Relaxed structures: MnAl4

The outermost plane of Al on both faces of a (110) film of MnAl4 was replaced by Ga, In or Tl. The film has 10 atoms in its cell. They relaxed, at the in-plane lattice that an earlier step gave it.

A (110) film of MnAl4, about 9 Å thick ({210} on the underlying cubic axes), spin-polarized, relaxed in PBEsol (VASP):
10
Lattice="3.6456 0 0 -1.8228 4.4038 0 0 0 20.9063" pbc="T T F"
Al 1.823 3.62 6.582
Al 0 1.745 7.312
Mn 0 4.392 8.313
Al 1.823 2.624 9.065
Al 0 0.828 9.991
Al 0 3.576 10.915
Al 1.823 1.78 11.841
Mn 0 0.012 12.594
Al 0 2.658 13.594
Al 1.823 0.784 14.324

A (110) film of MnAl4, about 9 Å thick ({210} on the underlying cubic axes), with Ga for the outermost Al, spin-polarized, relaxed in PBEsol (VASP):
10
Lattice="3.6456 0 0 -1.8228 4.4038 0 0 0 20.7422" pbc="T T F"
Ga 1.823 3.565 6.476
Al 0 1.715 7.21
Mn 0 4.403 8.253
Al 1.823 2.625 8.97
Al 0 0.826 9.91
Al 0 3.577 10.832
Al 1.823 1.779 11.773
Mn 0 0 12.489
Al 0 2.689 13.532
Ga 1.823 0.839 14.266

A (110) film of MnAl4, about 9 Å thick ({210} on the underlying cubic axes), with In for the outermost Al, spin-polarized, relaxed in PBEsol (VASP):
10
Lattice="3.6456 0 0 -1.8228 4.4038 0 0 0 20.7422" pbc="T T F"
In 1.823 3.403 5.943
Al 0 1.536 7.253
Mn 0 4.393 8.318
Al 1.823 2.632 8.864
Al 0 0.825 9.925
Al 0 3.578 10.817
Al 1.823 1.772 11.878
Mn 0 0.01 12.425
Al 0 2.867 13.489
In 1.823 1 14.799

A (110) film of MnAl4, about 9 Å thick ({210} on the underlying cubic axes), with Tl for the outermost Al, spin-polarized, relaxed in PBEsol (VASP):
10
Lattice="3.6456 0 0 -1.8228 4.4038 0 0 0 20.7422" pbc="T T F"
Tl 1.823 3.305 5.715
Al 0 1.44 7.254
Mn 0 4.372 8.342
Al 1.823 2.622 8.805
Al 0 0.836 9.931
Al 0 3.568 10.812
Al 1.823 1.782 11.937
Mn 0 0.031 12.4
Al 0 2.964 13.488
Tl 1.823 1.099 15.027
